Relaxed structures: SnZn3Te4

Hydrostatic pressure was applied to SnZn3Te4. The atoms and the lattice relaxed at each pressure.

SnZn3Te4 (P4/mmm), unstable to distortion according to a learned potential, relaxed in r2SCAN (VASP):
{"group": "P4/mmm", "cell": {"a": 4.194, "c": 11.678}, "sites": [["Sn", "1a", 0, 0, 0], ["Te", "1c", 0.5, 0.5, 0], ["Te", "1d", 0.5, 0.5, 0.5], ["Te", "2g", 0, 0, 0.2602], ["Zn", "1b", 0, 0, 0.5], ["Zn", "2h", 0.5, 0.5, 0.2607]]}

SnZn3Te4 (P4/mmm), unstable to distortion according to a learned potential, relaxed in LDA (CP2K):
{"group": "P4/mmm", "cell": {"a": 4.121, "c": 11.479}, "sites": [["Sn", "1a", 0, 0, 0], ["Te", "1c", 0.5, 0.5, 0], ["Te", "1d", 0.5, 0.5, 0.5], ["Te", "2g", 0, 0, 0.2601], ["Zn", "1b", 0, 0, 0.5], ["Zn", "2h", 0.5, 0.5, 0.2578]]}

SnZn3Te4 (P4/mmm), at 1 GPa, relaxed in r2SCAN (VASP):
{"group": "P4/mmm", "cell": {"a": 4.17, "c": 11.609}, "sites": [["Sn", "1a", 0, 0, 0], ["Te", "1c", 0.5, 0.5, 0], ["Te", "1d", 0.5, 0.5, 0.5], ["Te", "2g", 0, 0, 0.26], ["Zn", "1b", 0, 0, 0.5], ["Zn", "2h", 0.5, 0.5, 0.2598]]}

SnZn3Te4 (P4/mmm), at 1 GPa, relaxed in PBE (VASP):
{"group": "P4/mmm", "cell": {"a": 4.201, "c": 11.681}, "sites": [["Sn", "1a", 0, 0, 0], ["Te", "1c", 0.5, 0.5, 0], ["Te", "1d", 0.5, 0.5, 0.5], ["Te", "2g", 0, 0, 0.2602], ["Zn", "1b", 0, 0, 0.5], ["Zn", "2h", 0.5, 0.5, 0.2588]]}

SnZn3Te4 (P4/mmm), at 1 GPa, relaxed in LDA (CP2K):
{"group": "P4/mmm", "cell": {"a": 4.099, "c": 11.422}, "sites": [["Sn", "1a", 0, 0, 0], ["Te", "1c", 0.5, 0.5, 0], ["Te", "1d", 0.5, 0.5, 0.5], ["Te", "2g", 0, 0, 0.26], ["Zn", "1b", 0, 0, 0.5], ["Zn", "2h", 0.5, 0.5, 0.2572]]}

SnZn3Te4 (P4/mmm), at 2 GPa, relaxed in r2SCAN (VASP):
{"group": "P4/mmm", "cell": {"a": 4.147, "c": 11.549}, "sites": [["Sn", "1a", 0, 0, 0], ["Te", "1c", 0.5, 0.5, 0], ["Te", "1d", 0.5, 0.5, 0.5], ["Te", "2g", 0, 0, 0.2599], ["Zn", "1b", 0, 0, 0.5], ["Zn", "2h", 0.5, 0.5, 0.2592]]}

SnZn3Te4 (P4/mmm), at 2 GPa, relaxed in PBE (VASP):
{"group": "P4/mmm", "cell": {"a": 4.175, "c": 11.614}, "sites": [["Sn", "1a", 0, 0, 0], ["Te", "1c", 0.5, 0.5, 0], ["Te", "1d", 0.5, 0.5, 0.5], ["Te", "2g", 0, 0, 0.2601], ["Zn", "1b", 0, 0, 0.5], ["Zn", "2h", 0.5, 0.5, 0.2584]]}

SnZn3Te4 (P4/mmm), at 2 GPa, relaxed in LDA (CP2K):
{"group": "P4/mmm", "cell": {"a": 4.079, "c": 11.368}, "sites": [["Sn", "1a", 0, 0, 0], ["Te", "1c", 0.5, 0.5, 0], ["Te", "1d", 0.5, 0.5, 0.5], ["Te", "2g", 0, 0, 0.2599], ["Zn", "1b", 0, 0, 0.5], ["Zn", "2h", 0.5, 0.5, 0.2569]]}

SnZn3Te4 (P4/mmm), at 4 GPa, relaxed in r2SCAN (VASP):
{"group": "P4/mmm", "cell": {"a": 4.107, "c": 11.436}, "sites": [["Sn", "1a", 0, 0, 0], ["Te", "1c", 0.5, 0.5, 0], ["Te", "1d", 0.5, 0.5, 0.5], ["Te", "2g", 0, 0, 0.2597], ["Zn", "1b", 0, 0, 0.5], ["Zn", "2h", 0.5, 0.5, 0.2581]]}

SnZn3Te4 (P4/mmm), at 4 GPa, relaxed in PBE (VASP):
{"group": "P4/mmm", "cell": {"a": 4.131, "c": 11.493}, "sites": [["Sn", "1a", 0, 0, 0], ["Te", "1c", 0.5, 0.5, 0], ["Te", "1d", 0.5, 0.5, 0.5], ["Te", "2g", 0, 0, 0.2599], ["Zn", "1b", 0, 0, 0.5], ["Zn", "2h", 0.5, 0.5, 0.2574]]}

SnZn3Te4 (P4/mmm), at 4 GPa, relaxed in LDA (CP2K):
{"group": "P4/mmm", "cell": {"a": 4.042, "c": 11.271}, "sites": [["Sn", "1a", 0, 0, 0], ["Te", "1c", 0.5, 0.5, 0], ["Te", "1d", 0.5, 0.5, 0.5], ["Te", "2g", 0, 0, 0.2598], ["Zn", "1b", 0, 0, 0.5], ["Zn", "2h", 0.5, 0.5, 0.2564]]}
